Relaxed structures: GaAl7N8

In GaAl7N8, every Ga atom was replaced by B, Sc or In. Each began in the structure of GaAl7N8, and the atoms and the lattice relaxed within its symmetry.

GaAl7N8 (Pm), relaxed in PBE (VASP):
{"group": "Pm", "cell": {"a": 5.436, "b": 3.139, "c": 10.099, "beta": 90.01}, "sites": [["Al", "1a", 0.1669, 0, 0.2501], ["Al", "1a", 0.1671, 0, 0.75], ["Al", "1a", 0.8337, 0, 0.5028], ["Al", "1a", 0.8347, 0, 0.9976], ["Al", "1b", 0.3321, 0.5, 0.9991], ["Al", "1b", 0.3326, 0.5, 0.5015], ["Al", "1b", 0.6662, 0.5, 0.7503], ["Ga", "1b", 0.6668, 0.5, 0.2495], ["N", "1a", 0.1666, 0, 0.0598], ["N", "1a", 0.1673, 0, 0.5611], ["N", "1a", 0.8339, 0, 0.8084], ["N", "1a", 0.8409, 0, 0.314], ["N", "1b", 0.3258, 0.5, 0.3117], ["N", "1b", 0.3326, 0.5, 0.8096], ["N", "1b", 0.6659, 0.5, 0.5607], ["N", "1b", 0.6669, 0.5, 0.0536]]}

BAl7N8 (Pm), unstable to distortion according to a learned potential, relaxed in PBE (VASP):
{"group": "Pm", "cell": {"a": 5.318, "b": 3.076, "c": 9.83, "beta": 90.35}, "sites": [["Al", "1a", 0.1632, 0, 0.2495], ["Al", "1a", 0.1735, 0, 0.7504], ["Al", "1a", 0.8288, 0, 0.9854], ["Al", "1a", 0.8289, 0, 0.5092], ["Al", "1b", 0.3335, 0.5, 0.9966], ["Al", "1b", 0.3435, 0.5, 0.5036], ["Al", "1b", 0.6685, 0.5, 0.2481], ["B", "1b", 0.6507, 0.5, 0.7591], ["N", "1a", 0.1662, 0, 0.4466], ["N", "1a", 0.1673, 0, 0.94], ["N", "1a", 0.8102, 0, 0.7039], ["N", "1a", 0.8296, 0, 0.1812], ["N", "1b", 0.3331, 0.5, 0.1896], ["N", "1b", 0.3697, 0.5, 0.6982], ["N", "1b", 0.6607, 0.5, 0.9189], ["N", "1b", 0.6726, 0.5, 0.4396]]}

ScAl7N8 (Pm), relaxed in PBE (VASP):
{"group": "Pm", "cell": {"a": 5.513, "b": 3.174, "c": 10.151, "beta": 90.06}, "sites": [["Al", "1a", 0.1655, 0, 0.2522], ["Al", "1a", 0.1678, 0, 0.7499], ["Al", "1a", 0.8358, 0, 0.9923], ["Al", "1a", 0.8367, 0, 0.5073], ["Al", "1b", 0.3286, 0.5, 0.5033], ["Al", "1b", 0.3318, 0.5, 0.9972], ["Al", "1b", 0.6649, 0.5, 0.7503], ["N", "1a", 0.166, 0, 0.0593], ["N", "1a", 0.1685, 0, 0.563], ["N", "1a", 0.8352, 0, 0.804], ["N", "1a", 0.8534, 0, 0.3215], ["N", "1b", 0.3141, 0.5, 0.3145], ["N", "1b", 0.3315, 0.5, 0.8084], ["N", "1b", 0.6635, 0.5, 0.5598], ["N", "1b", 0.668, 0.5, 0.0445], ["Sc", "1b", 0.6688, 0.5, 0.2524]]}

InAl7N8 (Pm), relaxed in PBE (VASP):
{"group": "Pm", "cell": {"a": 5.518, "b": 3.176, "c": 10.264, "beta": 90.01}, "sites": [["Al", "1a", 0.1659, 0, 0.7473], ["Al", "1a", 0.1679, 0, 0.2508], ["Al", "1a", 0.8362, 0, 0.4904], ["Al", "1a", 0.8375, 0, 0.0108], ["Al", "1b", 0.3294, 0.5, 0.0045], ["Al", "1b", 0.3295, 0.5, 0.4954], ["Al", "1b", 0.6643, 0.5, 0.2499], ["In", "1b", 0.6679, 0.5, 0.7524], ["N", "1a", 0.1654, 0, 0.9399], ["N", "1a", 0.1692, 0, 0.4353], ["N", "1a", 0.8356, 0, 0.1963], ["N", "1a", 0.862, 0, 0.6729], ["N", "1b", 0.3082, 0.5, 0.683], ["N", "1b", 0.3303, 0.5, 0.1911], ["N", "1b", 0.6631, 0.5, 0.4372], ["N", "1b", 0.6675, 0.5, 0.9627]]}

InAl7N8 (Pm), held on the lattice of GaAl7N8, relaxed in PBE (VASP):
{"group": "Pm", "cell": {"a": 5.436, "b": 3.139, "c": 10.099, "beta": 90.01}, "sites": [["Al", "1a", 0.1664, 0, 0.2525], ["Al", "1a", 0.1682, 0, 0.7493], ["Al", "1a", 0.8358, 0, 0.5106], ["Al", "1a", 0.8381, 0, 0.9891], ["Al", "1b", 0.3289, 0.5, 0.9959], ["Al", "1b", 0.3295, 0.5, 0.5046], ["Al", "1b", 0.6638, 0.5, 0.7506], ["In", "1b", 0.6683, 0.5, 0.2471], ["N", "1a", 0.1656, 0, 0.0603], ["N", "1a", 0.1698, 0, 0.5644], ["N", "1a", 0.8353, 0, 0.8031], ["N", "1a", 0.862, 0, 0.3275], ["N", "1b", 0.308, 0.5, 0.3166], ["N", "1b", 0.3296, 0.5, 0.809], ["N", "1b", 0.6628, 0.5, 0.5628], ["N", "1b", 0.6679, 0.5, 0.0364]]}
